Relaxed structures: TaSn3Se8

One point defect at a time was put into TaSn3Se8: Ta-on-Sn antisite (site 1 of 2); Sn interstitial. The perfect cell has 24 atoms. Its lattice was held, and the atoms relaxed.

A neutral Ta-on-Sn antisite (site 1 of 2) in TaSn3Se8 (P2/m), 24-atom cell, relaxed in PBE+D3(BJ) (VASP):
24
Lattice="-5.989 3.7208 0.0296 5.989 3.7208 -0.0296 0.0648 3.7208 -13.4893" pbc="T T T"
Se -1.438 5.581 -12.561
Se -1.452 9.302 -12.517
Se -4.427 7.448 -11.483
Se 1.562 7.435 -11.512
Sn -0.007 5.581 -10.14
Sn 0.097 9.302 -10.057
Se -1.582 3.709 -8.977
Se -1.582 7.453 -8.977
Se 1.632 5.581 -7.885
Se -4.339 5.581 -7.76
Sn 0.008 3.763 -6.706
Sn 0.008 7.4 -6.706
Se 4.409 5.581 -5.636
Se -1.497 5.581 -5.334
Se 1.577 3.929 -4.366
Se 1.577 7.234 -4.366
Sn 0.147 1.86 -3.488
Ta -0.024 5.581 -3.046
Se -1.547 3.721 -2.218
Se 4.442 3.721 -2.247
Se 1.525 1.86 -1.088
Se 1.646 5.581 -1.082
Ta -0.012 3.779 -0.116
Ta -0.012 7.384 -0.116

A neutral Sn interstitial in TaSn3Se8 (P2/m), 24-atom cell, relaxed in PBE+D3(BJ) (VASP):
25
Lattice="-5.989 3.7208 0.0296 5.989 3.7208 -0.0296 0.0648 3.7208 -13.4893" pbc="T T T"
Ta 6.017 7.411 -13.42
Ta 0.028 7.473 -13.39
Se -1.498 5.581 -12.358
Se -1.529 9.302 -12.376
Se -4.401 7.431 -11.274
Se 1.588 7.452 -11.303
Sn 0.015 5.581 -10.113
Sn 0.019 9.302 -10.099
Se -1.649 3.722 -9.034
Se -1.649 7.44 -9.034
Se -4.344 5.581 -7.895
Se 1.627 5.581 -7.935
Sn -0.025 3.708 -6.896
Sn -0.025 7.454 -6.896
Se 4.322 5.581 -5.815
Se -1.534 5.581 -5.674
Se 1.747 3.771 -4.766
Se 1.747 7.391 -4.766
Sn -0.098 1.86 -3.616
Sn 0.364 5.581 -3.331
Sn -2.963 5.581 -3.144
Se 4.515 3.844 -1.96
Se -1.474 3.598 -1.93
Se 1.568 5.581 -0.856
Se 1.519 1.86 -0.778
